Relaxed structures: MgSnO2

In MgSnO2, every Mg atom was replaced by Cu, Zn or Cd. Each began in the structure of MgSnO2, and the atoms and the lattice relaxed within its symmetry.

MgSnO2 (P4mm), unstable to distortion according to a learned potential, relaxed in revPBE+D3 (GPAW):
{"group": "P4mm", "cell": {"a": 3.882, "c": 4.48}, "sites": [["Mg", "1a", 0, 0, 0.155], ["O", "2c", 0, 0.5, 0.0295], ["Sn", "1b", 0.5, 0.5, 0.7859]]}

ZnSnO2 (P4mm), unstable to distortion according to a learned potential, relaxed in revPBE+D3 (GPAW):
{"group": "P4mm", "cell": {"a": 3.892, "c": 4.366}, "sites": [["O", "2c", 0, 0.5, 0.0292], ["Sn", "1b", 0.5, 0.5, 0.7738], ["Zn", "1a", 0, 0, 0.1678]]}

ZnSnO2 (P4mm), unstable to distortion according to a learned potential, relaxed in LDA (SIESTA):
{"group": "P4mm", "cell": {"a": 3.826, "c": 4.261}, "sites": [["O", "2c", 0, 0.5, 0.0351], ["Sn", "1b", 0.5, 0.5, 0.7695], ["Zn", "1a", 0, 0, 0.1604]]}

CdSnO2 (P4mm), unstable to distortion according to a learned potential, relaxed in LDA (SIESTA):
{"group": "P4mm", "cell": {"a": 3.941, "c": 4.148}, "sites": [["Cd", "1a", 0, 0, 0.2369], ["O", "2c", 0, 0.5, 0.0017], ["Sn", "1b", 0.5, 0.5, 0.7597]]}

CdSnO2 (P4mm), held on the lattice of MgSnO2, relaxed in LDA (SIESTA):
{"group": "P4mm", "cell": {"a": 3.837, "c": 4.522}, "sites": [["Cd", "1a", 0, 0, 0.2342], ["O", "2c", 0, 0.5, 0.9979], ["Sn", "1b", 0.5, 0.5, 0.7701]]}
